CoCrSbO6 (P42nm)

The starting structure is that of FeVSbO6 (P42nm), with Fe replaced by Cr, and V replaced by Co.

VASP relaxed the atoms and the lattice in PBE+U, with PBE PAW potentials (O, Cr_pv, Co, Sb), a 520 eV cutoff, Gaussian smearing of 0.05 eV, U = 3.7 eV on Cr d, U = 3.32 eV on Co d and 5×5×3 k-points along the computed cell's own vectors. r2SCAN was run once at that geometry, with no U, from the same starting spins. Its potential for Cr has the 3p shell in the core. The spins are collinear and spin–orbit coupling is left out, so no moment has an orbital part. An atom's moment is the part within a sphere round it, so the atoms' moments needn't add up to the cell's. In a test, such moments on V to Ni lay typically 0.2 to 0.4 μB from measured ordered moments. In a test, a search of spin orders like the one below ended with antiparallel spins for three in four known antiferromagnets, and with parallel ones for seven in eight ferromagnets.

Computing times, on virtual CPUs of a shared Intel Xeon server
Method | k-points | Work | Runs | Total CPU time
PBE+U (VASP) | 5×5×3 | 1 cell of 18 atoms, relaxed | 24 | 3.7 h
r2SCAN (VASP) | 5×5×3 | 1 cell of 18 atoms, fixed geometry | 1 | 69 min
A total includes any relaxation, mostly from another method's geometry, and further runs for band edges, spin states, other properties or references, whose cells and meshes can differ.

The PBE+U formation energy is against the pure elements, each relaxed by the same method but with no U on Cr or Co. It includes the fitted corrections of Wang et al. (2021) that the Materials Project uses: −0.687 eV for each O, −1.999 eV for each Cr and −1.638 eV for each Co. In a test on known compounds, such values lay typically 0.05 eV per atom from measured enthalpies, and over 0.18 in one case of ten. It doesn't show whether the crystal is stable against other compounds.

The crystal is tetragonal (P42nm). Its 18-atom cell in JSON:
{"lattice_angstrom": [[4.5723, 0.0, 0.0], [0.0, 4.5723, 0.0], [0.0, 0.0, 9.2148]], "species": ["O", "O", "O", "O", "O", "O", "O", "O", "O", "O", "O", "O", "Cr", "Cr", "Co", "Co", "Sb", "Sb"], "fractional": [[0.7036, 0.2964, 0.1671], [0.2964, 0.7036, 0.1671], [0.7964, 0.7964, 0.6671], [0.2036, 0.2036, 0.6671], [0.696, 0.304, 0.5041], [0.304, 0.696, 0.5041], [0.804, 0.804, 0.0041], [0.196, 0.196, 0.0041], [0.6914, 0.3086, 0.8294], [0.3086, 0.6914, 0.8294], [0.8086, 0.8086, 0.3294], [0.1914, 0.1914, 0.3294], [0.0, 0.0, 0.1674], [0.5, 0.5, 0.6674], [0.5, 0.5, 0.9984], [0.0, 0.0, 0.4984], [0.0, 0.0, 0.8332], [0.5, 0.5, 0.3332]]}

Spin moments in μB, in the same order of atoms:
PBE+U: 0.17 0.17 0.17 0.17 0.16 0.16 0.16 0.16 0.14 0.14 0.14 0.14 −2.13 −2.13 3.10 3.10 −0.01 −0.01
r2SCAN: 0.18 0.18 0.18 0.18 0.17 0.17 0.17 0.17 0.14 0.14 0.14 0.14 −2.06 −2.06 3.03 3.03 −0.02 −0.02

Net spin moment of the 18-atom cell: PBE+U gives 4.00 μB, r2SCAN gives 4.00 μB
Formation energy: PBE+U gives −1.745 eV/atom
Volume: PBE+U gives 10.70 Å³ per atom

In PBE+U the state given has antiparallel spins that don't cancel, and a gap at the computed k-points. Its spins started with sizes of 4 μB on Cr and 4 μB on Co. The crystal was first relaxed from a start with parallel spins, and two other patterns of signs were then tried at that geometry. The lower lay 140 meV per atom of Co or Cr below the first state, so it was relaxed in its turn and is the one given. The first had parallel spins, with a net moment of 12.02 μB for this cell. An order that wasn't tried may lie lower. The same was done from low starting moments on Co, which ended 7 meV per atom higher, with up to 0.7 μB on Co. The relaxation kept the symmetry of the atoms and their starting spins. Any distortions of under 0.02 Å were then averaged out.